Relaxed structures: YbBr2

Films of YbBr2 were cut with (001), (010) or (110) faces. Each has the bulk's composition, and bare surfaces. The in-plane lattice was held at the bulk's, and all atoms relaxed.

YbBr2 (Pnnm), relaxed in HSE06 (VASP):
{"group": "Pnnm", "cell": {"a": 6.605, "b": 6.863, "c": 4.318}, "sites": [["Br", "4g", 0.2267, 0.8299, 0.5], ["Yb", "2a", 0, 0, 0]]}

YbBr2 (Pnnm), relaxed in PBEsol (VASP):
{"group": "Pnnm", "cell": {"a": 6.442, "b": 6.768, "c": 4.223}, "sites": [["Br", "4g", 0.2394, 0.8395, 0.5], ["Yb", "2a", 0, 0, 0]]}

YbBr2 (Pnnm), relaxed in r2SCAN (VASP):
{"group": "Pnnm", "cell": {"a": 6.515, "b": 6.839, "c": 4.254}, "sites": [["Br", "4g", 0.2355, 0.8352, 0.5], ["Yb", "2a", 0, 0, 0]]}

YbBr2 (Pnnm), relaxed in SCAN+rVV10 (VASP):
{"group": "Pnnm", "cell": {"a": 6.422, "b": 6.783, "c": 4.186}, "sites": [["Br", "4g", 0.2431, 0.8403, 0.5], ["Yb", "2a", 0, 0, 0]]}

The (001) surface of YbBr2 (Pnnm), 10.6 Å film, relaxed in HSE06 (VASP):
15
Lattice="6.6062 0 0 0 6.8619 0 0 0 21.4457" pbc="T T F"
Br 5.121 1.357 6.321
Br 1.485 5.505 6.321
Yb 3.303 3.431 6.687
Yb 0 0 8.412
Br 1.789 2.223 8.635
Br 4.817 4.639 8.635
Br 5.17 1.187 10.723
Yb 3.303 3.431 10.723
Br 1.436 5.675 10.723
Br 1.789 2.223 12.81
Br 4.817 4.639 12.81
Yb 0 0 13.034
Yb 3.303 3.431 14.758
Br 5.121 1.357 15.124
Br 1.485 5.505 15.124

The (001) surface of YbBr2 (Pnnm), 10.6 Å film, relaxed in PBEsol (VASP):
15
Lattice="6.4434 0 0 0 6.7667 0 0 0 21.4457" pbc="T T F"
Br 4.949 1.272 6.406
Br 1.494 5.495 6.406
Yb 3.222 3.383 6.764
Yb 0 0 8.466
Br 1.651 2.275 8.682
Br 4.792 4.491 8.682
Br 4.969 1.106 10.723
Yb 3.222 3.383 10.723
Br 1.474 5.66 10.723
Br 1.651 2.275 12.764
Br 4.792 4.491 12.764
Yb 0 0 12.979
Yb 3.222 3.383 14.682
Br 4.949 1.272 15.04
Br 1.494 5.495 15.04

The (001) surface of YbBr2 (Pnnm), 10.6 Å film, relaxed in r2SCAN (VASP):
15
Lattice="6.5142 0 0 0 6.8391 0 0 0 21.4457" pbc="T T F"
Br 5.016 1.314 6.378
Br 1.498 5.525 6.378
Yb 3.257 3.42 6.738
Yb 0 0 8.447
Br 1.703 2.262 8.665
Br 4.811 4.577 8.665
Br 5.041 1.144 10.723
Yb 3.257 3.42 10.723
Br 1.474 5.695 10.723
Br 1.703 2.262 12.781
Br 4.811 4.577 12.781
Yb 0 0 12.999
Yb 3.257 3.42 14.707
Br 5.016 1.314 15.068
Br 1.498 5.525 15.068

The (001) surface of YbBr2 (Pnnm), 10.6 Å film, relaxed in SCAN+rVV10 (VASP):
15
Lattice="6.4207 0 0 0 6.7861 0 0 0 21.4457" pbc="T T F"
Br 4.919 1.269 6.418
Br 1.502 5.517 6.418
Yb 3.21 3.393 6.777
Yb 0 0 8.474
Br 1.636 2.281 8.688
Br 4.785 4.505 8.688
Br 4.928 1.101 10.723
Yb 3.21 3.393 10.723
Br 1.493 5.685 10.723
Br 1.636 2.281 12.757
Br 4.785 4.505 12.757
Yb 0 0 12.972
Yb 3.21 3.393 14.668
Br 4.919 1.269 15.027
Br 1.502 5.517 15.027

The (010) surface of YbBr2 (Pnnm), 10.1 Å film, relaxed in HSE06 (VASP):
9
Lattice="4.318 0 0 0 6.6062 0 0 0 21.9358" pbc="T T F"
Br 0 4.413 6.217
Yb 2.159 3.339 7.623
Br 0 1.593 8.573
Br 2.159 5.021 9.909
Yb 0 0 10.968
Br 2.159 1.586 12.027
Br 0 5.013 13.362
Yb 2.159 3.267 14.313
Br 0 2.194 15.719

The (010) surface of YbBr2 (Pnnm), 10.1 Å film, relaxed in PBEsol (VASP):
9
Lattice="4.2227 0 0 0 6.4434 0 0 0 21.9358" pbc="T T F"
Br 0 4.382 6.312
Yb 2.111 3.25 7.676
Br 0 1.494 8.561
Br 2.111 4.841 9.969
Yb 0 0 10.968
Br 2.111 1.602 11.967
Br 0 4.949 13.375
Yb 2.111 3.194 14.26
Br 0 2.062 15.624

The (010) surface of YbBr2 (Pnnm), 10.1 Å film, relaxed in r2SCAN (VASP):
9
Lattice="4.2539 0 0 0 6.5142 0 0 0 21.9358" pbc="T T F"
Br 0 4.421 6.257
Yb 2.127 3.294 7.636
Br 0 1.539 8.563
Br 2.127 4.913 9.932
Yb 0 0 10.968
Br 2.127 1.601 12.004
Br 0 4.975 13.373
Yb 2.127 3.22 14.3
Br 0 2.093 15.679

The (010) surface of YbBr2 (Pnnm), 10.1 Å film, relaxed in SCAN+rVV10 (VASP):
9
Lattice="4.1831 0 0 0 6.4207 0 0 0 21.9358" pbc="T T F"
Br 0 4.406 6.278
Yb 2.092 3.253 7.642
Br 0 1.484 8.552
Br 2.092 4.807 9.95
Yb 0 0 10.968
Br 2.092 1.614 11.986
Br 0 4.936 13.384
Yb 2.092 3.167 14.293
Br 0 2.014 15.658

The (110) surface of YbBr2 (Pnnm), 9.3 Å film, relaxed in HSE06 (VASP):
12
Lattice="4.318 0 0 0 9.525 0 0 0 21.3979" pbc="T T F"
Br 0 0.458 6.25
Br 2.159 6.807 7.868
Yb 2.159 0.256 7.981
Br 2.159 3.184 8.483
Yb 0 5.072 8.635
Br 0 0.003 10.013
Br 0 5.456 11.385
Yb 0 0.386 12.763
Br 2.159 2.275 12.915
Yb 2.159 5.202 13.417
Br 2.159 8.177 13.53
Br 0 5.001 15.148

The (110) surface of YbBr2 (Pnnm), 9.3 Å film, relaxed in PBEsol (VASP):
12
Lattice="4.2227 0 0 0 9.3437 0 0 0 21.3979" pbc="T T F"
Br 0 0.516 6.313
Br 2.111 6.672 7.828
Yb 2.111 0.244 8.041
Br 2.111 3.095 8.645
Yb 0 4.981 8.676
Br 0 9.239 10.024
Br 0 5.459 11.373
Yb 0 0.373 12.722
Br 2.111 2.26 12.753
Yb 2.111 5.111 13.357
Br 2.111 8.027 13.569
Br 0 4.839 15.085

The (110) surface of YbBr2 (Pnnm), 9.3 Å film, relaxed in r2SCAN (VASP):
12
Lattice="4.2539 0 0 0 9.445 0 0 0 21.3979" pbc="T T F"
Br 0 0.495 6.277
Br 2.127 6.743 7.839
Yb 2.127 0.241 8.015
Br 2.127 3.122 8.598
Yb 0 5.022 8.652
Br 0 9.374 10.031
Br 0 5.484 11.367
Yb 0 0.391 12.746
Br 2.127 2.29 12.8
Yb 2.127 5.172 13.383
Br 2.127 8.115 13.559
Br 0 4.918 15.121
